Relaxed structures: In2AlP3

Films of In2AlP3 with (100) faces were cut to different thicknesses. Each has the bulk's composition, and bare surfaces. Indices refer to the conventional cell of the ordered crystal (I-4m2). On the cubic axes of the simpler crystal in which Al and In aren't told apart, (100) is of the type {110}. The in-plane lattice was held at the bulk's, and all atoms relaxed.

The (100) surface of In2AlP3 (I-4m2), 4.1 Å film, relaxed in PBEsol (GPAW):
12
Lattice="4.058 0 0 0 17.1706 0 0 0 15.028" pbc="T T F"
P 0 15.685 6.219
P 0 4.098 6.281
P 0 9.606 6.322
Al 2.029 8.775 7.239
In 2.029 14.619 7.199
In 2.029 3.021 7.255
Al 0 0.19 7.789
In 0 6.034 7.829
In 0 11.606 7.773
P 2.029 1.021 8.706
P 2.029 12.683 8.747
P 2.029 7.1 8.809

The (100) surface of In2AlP3 (I-4m2), 6.1 Å film, relaxed in PBEsol (GPAW):
18
Lattice="4.058 0 0 0 17.1706 0 0 0 17.056" pbc="T T F"
P 0 4.343 6.217
P 0 9.833 6.273
P 0 15.931 6.357
In 2.029 3.02 6.816
Al 2.029 8.77 6.886
In 2.029 14.583 6.865
P 2.029 1.131 8.528
In 0 5.517 8.528
P 2.029 7.075 8.528
In 0 11.104 8.528
P 2.029 12.654 8.528
Al 0 16.971 8.528
In 2.029 3.02 10.24
Al 2.029 8.77 10.17
In 2.029 14.583 10.191
P 0 15.931 10.699
P 0 4.343 10.838
P 0 9.833 10.783

The (100) surface of In2AlP3 (I-4m2), 8.1 Å film, relaxed in PBEsol (GPAW):
24
Lattice="4.058 0 0 0 17.1706 0 0 0 19.0839" pbc="T T F"
P 0 4.363 6.235
P 0 9.738 6.245
P 0 15.986 6.315
In 2.029 3.096 6.962
Al 2.029 8.765 7.004
In 2.029 14.699 6.963
In 0 11.213 8.324
In 0 5.617 8.448
Al 0 17.078 8.409
P 2.029 12.724 8.496
P 2.029 1.195 8.592
P 2.029 7.136 8.684
P 0 15.721 10.4
P 0 9.78 10.492
P 0 4.139 10.588
In 2.029 14.202 10.636
Al 2.029 8.493 10.675
In 2.029 2.628 10.76
Al 0 0.18 12.08
In 0 6.114 12.121
In 0 11.682 12.122
P 2.029 1.152 12.839
P 2.029 7.4 12.769
P 2.029 12.948 12.849
